Crystal record: IrNi6Cu3Ag2 (Immm)

This crystal was built from CoPt6Cu5 (Immm) by replacing Pt by Ni, then replacing Co by Ir, then replacing 40% of the Cu by Ag in an ordered pattern.

Method
The geometry is from PBEsol (420 eV cutoff) under symmetry constraints. Values from the machine-learned potential PET-OMat-S and r2SCAN follow a separate relaxation.

Computing times, on virtual CPUs of a shared AMD EPYC server
Method | k-points | One run
PBEsol | 9×9×9 | 2.3 min on 8 CPUs
r2SCAN | 9×9×9 | 2.5 min on 6 CPUs
PET-OMat-S | n/a | under 1 s on 1 CPU
PBEsol+DMFT (w2dynamics) | 10×10×10 | not given
One run is the wall time to compute the 12-atom cell from scratch, at fixed geometry with those k-points, plus any analysis of its bands, orbitals and charges, which differs between methods. DMFT's k-points and times are for primitive cells, which can have fewer atoms, and one run covers its bands and all the iterations of its loop.

The density of states is a broadened average over interpolated bands, and can be 20% or more from the value at the Fermi level itself. The spins were started parallel, and another order may lie lower.

Structure
data_IrNi6Cu3Ag2
_symmetry_space_group_name_H-M 'Immm'
_symmetry_Int_Tables_number 71
_cell_length_a 3.622
_cell_length_b 7.168
_cell_length_c 11.095
_cell_angle_alpha 90
_cell_angle_beta 90
_cell_angle_gamma 90
loop_
_atom_site_label
_atom_site_fract_x
_atom_site_fract_y
_atom_site_fract_z
Ir1 0 0 0
Cu1 0 0.5 0
Cu2 0 0 0.3439
Ag1 0.5 0 0.1775
Ni1 0 0.2499 0.5
Ni2 0 0.2529 0.1593

Stability
At 0 K, PET-OMat-S finds no imaginary vibration in a supercell of 24 atoms. In PBEsol it is unstable against its elements.

Properties
Property | PBEsol | PET-OMat-S | r2SCAN
Formation energy (eV/atom) | 0.187 | 0.178 | n/a
Spin moment per atom (μB) | 0.17 | n/a | 0.33
Volume per atom (Å³) | 12.00 | 12.51 | n/a
Bulk modulus (GPa) | n/a | 166 | n/a
Density of states within 0.4 eV of E_F (states/eV per atom) | 1.31 | n/a | 0.94

It has no band gap in PBEsol, and the states at the Fermi level are mainly Ni d. Dynamical mean-field theory (PBEsol+DMFT in w2dynamics; U = 8.5 eV and J = 0.93 eV on Ni d) describes the paramagnet at 600 K. Such results depend on U and J. The paramagnet is a Fermi liquid. It has a mass enhancement of 2.0 and no large unscreened d moment.